Relaxed structures: KNbO3

In KNbO3, every O atom was replaced by S or Se. Each began in the structure of KNbO3, and the atoms and the lattice relaxed within its symmetry.

KNbO3 (R3m), relaxed in revPBE (GPAW):
{"group": "R3m", "cell": {"a": 5.786, "c": 7.144}, "sites": [["K", "3a", 0, 0, 0.4992], ["Nb", "3a", 0, 0, 0.0148], ["O", "9b", 0.1702, 0.3404, 0.8099]]}

KNbO3 (R3m), relaxed in PBEsol (CP2K):
{"group": "R3m", "cell": {"a": 5.687, "c": 6.989}, "sites": [["K", "3a", 0, 0, 0.4955], ["Nb", "3a", 0, 0, 0.0073], ["O", "9b", 0.1672, 0.3344, 0.8136]]}

KNbS3 (R3m), unstable to distortion according to a learned potential, relaxed in revPBE (GPAW):
{"group": "R3m", "cell": {"a": 7.004, "c": 8.858}, "sites": [["K", "3a", 0, 0, 0.485], ["Nb", "3a", 0, 0, 0.0305], ["S", "9b", 0.0048, 0.5024, 0.4761]]}

KNbSe3 (R3m), unstable to distortion according to a learned potential, relaxed in revPBE (GPAW):
{"group": "R3m", "cell": {"a": 7.342, "c": 9.372}, "sites": [["K", "3a", 0, 0, 0.4775], ["Nb", "3a", 0, 0, 0.0364], ["Se", "9b", 0.0104, 0.5052, 0.4766]]}

KNbSe3 (R3m), unstable to distortion according to a learned potential, relaxed in PBEsol (CP2K):
{"group": "R3m", "cell": {"a": 7.201, "c": 9.068}, "sites": [["K", "3a", 0, 0, 0.476], ["Nb", "3a", 0, 0, 0.0318], ["Se", "9b", 0.016, 0.508, 0.4786]]}
